Relaxed structures: CdZn5S4Se2

Shear strain was applied to CdZn5S4Se2 between [0001] and [11-20]. The strain is the decrease of the right angle between them, in hundredths of a radian. Indices refer to the conventional cell of the ordered crystal (P3m1). Only the atoms relaxed in the strained cells.

CdZn5S4Se2 (P3m1), relaxed in PBEsol+D3(BJ) (GPAW):
{"group": "P3m1", "cell": {"a": 3.859, "c": 19.06}, "sites": [["Cd", "1a", 0, 0, 0.4986], ["S", "1b", "1/3", "2/3", 0.2879], ["S", "1b", "1/3", "2/3", 0.958], ["S", "1c", "2/3", "1/3", 0.4449], ["S", "1c", "2/3", "1/3", 0.8002], ["Se", "1a", 0, 0, 0.1218], ["Se", "1a", 0, 0, 0.634], ["Zn", "1a", 0, 0, 0.995], ["Zn", "1b", "1/3", "2/3", 0.1677], ["Zn", "1b", "1/3", "2/3", 0.8372], ["Zn", "1c", "2/3", "1/3", 0.3246], ["Zn", "1c", "2/3", "1/3", 0.68]]}

CdZn5S4Se2 (P3m1), relaxed in HSE06 (our DFT code):
{"group": "P3m1", "cell": {"a": 3.949, "c": 19.449}, "sites": [["Cd", "1a", 0, 0, 0.4979], ["S", "1b", "1/3", "2/3", 0.2881], ["S", "1b", "1/3", "2/3", 0.9579], ["S", "1c", "2/3", "1/3", 0.4458], ["S", "1c", "2/3", "1/3", 0.7996], ["Se", "1a", 0, 0, 0.1224], ["Se", "1a", 0, 0, 0.6337], ["Zn", "1a", 0, 0, 0.9955], ["Zn", "1b", "1/3", "2/3", 0.1676], ["Zn", "1b", "1/3", "2/3", 0.8371], ["Zn", "1c", "2/3", "1/3", 0.3253], ["Zn", "1c", "2/3", "1/3", 0.6792]]}

CdZn5S4Se2 (P3m1), relaxed in LDA (CP2K):
{"group": "P3m1", "cell": {"a": 3.866, "c": 19.087}, "sites": [["Cd", "1a", 0, 0, 0.4989], ["S", "1b", "1/3", "2/3", 0.2876], ["S", "1b", "1/3", "2/3", 0.958], ["S", "1c", "2/3", "1/3", 0.4443], ["S", "1c", "2/3", "1/3", 0.8003], ["Se", "1a", 0, 0, 0.1219], ["Se", "1a", 0, 0, 0.6346], ["Zn", "1a", 0, 0, 0.995], ["Zn", "1b", "1/3", "2/3", 0.1676], ["Zn", "1b", "1/3", "2/3", 0.8374], ["Zn", "1c", "2/3", "1/3", 0.3243], ["Zn", "1c", "2/3", "1/3", 0.6802]]}

CdZn5S4Se2 (P3m1), +2.25% shear strain between [0001] and [11-20], relaxed in r2SCAN (our DFT code):
12
Lattice="0.0221 1.962 -3.3983 0.0221 1.962 3.3983 19.364 0.2178 0" pbc="T T T"
Zn 6.309 2.009 -1.134
S 8.634 2.041 -1.133
Zn 13.189 2.136 -1.131
S 15.514 2.158 -1.132
Se 2.364 0.031 -0.002
Se 12.285 0.179 0.003
Cd 9.695 3.994 0
Zn 19.319 4.136 0
Zn 3.264 1.987 1.131
S 5.59 2.013 1.132
Zn 16.238 2.154 1.134
S 18.572 2.177 1.133

CdZn5S4Se2 (P3m1), +2.25% shear strain between [0001] and [11-20], relaxed in PBEsol (our DFT code):
12
Lattice="0.0219 1.9492 -3.3762 0.0219 1.9492 3.3762 19.2333 0.2164 0" pbc="T T T"
Zn 6.269 2.001 -1.126
S 8.581 2.035 -1.125
Zn 13.097 2.115 -1.124
S 15.409 2.139 -1.125
Se 2.348 0.033 -0.002
Se 12.195 0.171 0.002
Cd 9.628 3.975 0
Zn 19.184 4.106 -0.001
Zn 3.247 1.976 1.124
S 5.559 2.005 1.125
Zn 16.125 2.135 1.126
S 18.447 2.16 1.125

CdZn5S4Se2 (P3m1), +2.25% shear strain between [0001] and [11-20], relaxed in HSE06 (our DFT code):
12
Lattice="0.0222 1.9744 -3.4197 0.0222 1.9744 3.4197 19.4498 0.2192 0" pbc="T T T"
Zn 6.35 2.026 -1.141
S 8.692 2.06 -1.14
Zn 13.232 2.142 -1.138
S 15.574 2.167 -1.139
Se 2.38 0.032 -0.002
Se 12.325 0.172 0.002
Cd 9.728 4.026 0
Zn 19.406 4.161 -0.001
Zn 3.283 2.001 1.138
S 5.625 2.029 1.139
Zn 16.304 2.165 1.141
S 18.654 2.189 1.14

CdZn5S4Se2 (P3m1), +2.25% shear strain between [0001] and [11-20], relaxed in LDA (CP2K):
12
Lattice="0.0218 1.9329 -3.3479 0.0218 1.9329 3.3479 19.0873 0.2146 0" pbc="T T T"
Zn 6.211 1.98 -1.117
S 8.502 2.016 -1.116
Zn 13.005 2.102 -1.114
S 15.298 2.125 -1.115
Se 2.326 0.03 -0.002
Se 12.111 0.174 0.002
Cd 9.566 3.941 0
Zn 19.036 4.072 0
Zn 3.221 1.956 1.114
S 5.512 1.984 1.115
Zn 16.005 2.121 1.117
S 18.306 2.143 1.116

CdZn5S4Se2 (P3m1), +4.5% shear strain between [0001] and [11-20], relaxed in r2SCAN (our DFT code):
12
Lattice="0.0442 1.962 -3.3983 0.0442 1.962 3.3983 19.364 0.4356 0" pbc="T T T"
Zn 6.332 2.054 -1.137
S 8.657 2.118 -1.133
Zn 13.21 2.312 -1.123
S 15.536 2.355 -1.128
Se 2.364 0.061 -0.008
Se 12.282 0.36 0.011
Cd 9.741 4.061 0
Zn 19.363 4.349 -0.002
Zn 3.287 2.011 1.125
S 5.612 2.061 1.128
Zn 16.26 2.349 1.136
S 18.594 2.393 1.132

CdZn5S4Se2 (P3m1), +4.5% shear strain between [0001] and [11-20], relaxed in PBEsol (our DFT code):
12
Lattice="0.0439 1.9492 -3.3762 0.0439 1.9492 3.3762 19.2333 0.4327 0" pbc="T T T"
Zn 6.292 2.047 -1.129
S 8.604 2.114 -1.125
Zn 13.119 2.287 -1.117
S 15.43 2.334 -1.122
Se 2.348 0.063 -0.008
Se 12.193 0.349 0.01
Cd 9.673 4.045 0.001
Zn 19.228 4.316 -0.002
Zn 3.269 2.001 1.118
S 5.581 2.055 1.121
Zn 16.146 2.326 1.128
S 18.468 2.374 1.124

CdZn5S4Se2 (P3m1), +4.5% shear strain between [0001] and [11-20], relaxed in HSE06 (our DFT code):
12
Lattice="0.0444 1.9744 -3.4197 0.0444 1.9744 3.4197 19.4498 0.4383 0" pbc="T T T"
Zn 6.372 2.077 -1.143
S 8.715 2.144 -1.139
Zn 13.253 2.311 -1.132
S 15.596 2.361 -1.137
Se 2.38 0.064 -0.008
Se 12.323 0.346 0.009
Cd 9.773 4.102 0.002
Zn 19.45 4.374 -0.003
Zn 3.305 2.028 1.133
S 5.648 2.083 1.136
Zn 16.326 2.356 1.142
S 18.676 2.405 1.138

CdZn5S4Se2 (P3m1), +4.5% shear strain between [0001] and [11-20], relaxed in LDA (CP2K):
12
Lattice="0.0435 1.9329 -3.3479 0.0435 1.9329 3.3479 19.0873 0.4291 0" pbc="T T T"
Zn 6.233 2.029 -1.121
S 8.525 2.099 -1.116
Zn 13.027 2.268 -1.107
S 15.319 2.314 -1.112
Se 2.326 0.061 -0.008
Se 12.109 0.346 0.01
Cd 9.611 4.016 0.001
Zn 19.08 4.279 -0.002
Zn 3.243 1.982 1.108
S 5.534 2.037 1.111
Zn 16.026 2.307 1.12
S 18.328 2.354 1.115

CdZn5S4Se2 (P3m1), +6.75% shear strain between [0001] and [11-20], relaxed in r2SCAN (our DFT code):
12
Lattice="0.0662 1.962 -3.3983 0.0662 1.962 3.3983 19.364 0.6534 0" pbc="T T T"
Zn 6.355 2.099 -1.143
S 8.681 2.193 -1.135
Zn 13.231 2.489 -1.112
S 15.557 2.553 -1.122
Se 2.364 0.091 -0.018
Se 12.278 0.542 0.025
Cd 9.787 4.127 -0.001
Zn 19.407 4.562 -0.004
Zn 3.309 2.036 1.116
S 5.636 2.11 1.121
Zn 16.281 2.544 1.141
S 18.616 2.609 1.131

CdZn5S4Se2 (P3m1), +6.75% shear strain between [0001] and [11-20], relaxed in PBEsol (our DFT code):
12
Lattice="0.0658 1.9492 -3.3762 0.0658 1.9492 3.3762 19.2333 0.6491 0" pbc="T T T"
Zn 6.316 2.087 -1.136
S 8.628 2.188 -1.127
Zn 13.139 2.465 -1.106
S 15.451 2.534 -1.116
Se 2.348 0.092 -0.017
Se 12.188 0.53 0.023
Cd 9.718 4.11 0
Zn 19.272 4.53 -0.003
Zn 3.292 2.023 1.11
S 5.604 2.099 1.114
Zn 16.167 2.524 1.134
S 18.49 2.591 1.125

CdZn5S4Se2 (P3m1), +6.75% shear strain between [0001] and [11-20], relaxed in PBEsol+D3(BJ) (GPAW):
12
Lattice="0.0652 1.9296 -3.3421 0.0652 1.9296 3.3421 19.0612 0.6426 0" pbc="T T T"
Zn 6.256 2.06 -1.126
S 8.549 2.154 -1.119
Zn 13.023 2.454 -1.091
S 15.315 2.514 -1.103
Se 2.323 0.093 -0.018
Se 12.075 0.542 0.026
Cd 9.64 4.052 -0.004
Zn 19.097 4.481 -0.001
Zn 3.264 2.002 1.097
S 5.556 2.075 1.101
Zn 16.021 2.5 1.124
S 18.325 2.565 1.114

CdZn5S4Se2 (P3m1), +6.75% shear strain between [0001] and [11-20], relaxed in HSE06 (our DFT code):
12
Lattice="0.0665 1.9744 -3.4197 0.0665 1.9744 3.4197 19.4498 0.6575 0" pbc="T T T"
Zn 6.396 2.127 -1.148
S 8.739 2.226 -1.138
Zn 13.275 2.482 -1.122
S 15.618 2.556 -1.132
Se 2.381 0.095 -0.017
Se 12.32 0.521 0.021
Cd 9.819 4.176 0.003
Zn 19.495 4.587 -0.006
Zn 3.328 2.054 1.124
S 5.671 2.136 1.131
Zn 16.347 2.549 1.146
S 18.698 2.621 1.137

CdZn5S4Se2 (P3m1), +6.75% shear strain between [0001] and [11-20], relaxed in LDA (CP2K):
12
Lattice="0.0653 1.9329 -3.3479 0.0653 1.9329 3.3479 19.0873 0.6437 0" pbc="T T T"
Zn 6.256 2.069 -1.128
S 8.548 2.177 -1.116
Zn 13.047 2.441 -1.095
S 15.34 2.509 -1.106
Se 2.327 0.092 -0.018
Se 12.106 0.524 0.023
Cd 9.656 4.085 0.001
Zn 19.123 4.489 -0.003
Zn 3.265 2.006 1.099
S 5.557 2.082 1.103
Zn 16.047 2.498 1.125
S 18.35 2.567 1.115
